Relaxed structures: BeGeN2

In BeGeN2, every N atom was replaced by As or Sb. Each began in the structure of BeGeN2, and the atoms and the lattice relaxed within its symmetry.

BeGeN2 (I-42d), relaxed in TPSS (VASP):
{"group": "I-42d", "cell": {"a": 4.22, "c": 8.522}, "sites": [["Be", "4a", 0, 0, 0], ["Ge", "4b", 0, 0, 0.5], ["N", "8d", 0.2259, 0.75, 0.125]]}

BeGeN2 (I-42d), relaxed in rMS-RPBEl (VASP):
{"group": "I-42d", "cell": {"a": 4.198, "c": 8.485}, "sites": [["Be", "4a", 0, 0, 0], ["Ge", "4b", 0, 0, 0.5], ["N", "8d", 0.2326, 0.75, 0.125]]}

BeGeSb2 (I-42d), relaxed in LDA (ABINIT):
{"group": "I-42d", "cell": {"a": 5.777, "c": 11.63}, "sites": [["Be", "4a", 0, 0, 0], ["Ge", "4b", 0, 0, 0.5], ["Sb", "8d", 0.2168, 0.75, 0.125]]}

BeGeSb2 (I-42d), relaxed in TPSS (VASP):
{"group": "I-42d", "cell": {"a": 5.901, "c": 11.868}, "sites": [["Be", "4a", 0, 0, 0], ["Ge", "4b", 0, 0, 0.5], ["Sb", "8d", 0.2182, 0.75, 0.125]]}

BeGeSb2 (I-42d), relaxed in rMS-RPBEl (VASP):
{"group": "I-42d", "cell": {"a": 5.91, "c": 11.85}, "sites": [["Be", "4a", 0, 0, 0], ["Ge", "4b", 0, 0, 0.5], ["Sb", "8d", 0.2205, 0.75, 0.125]]}
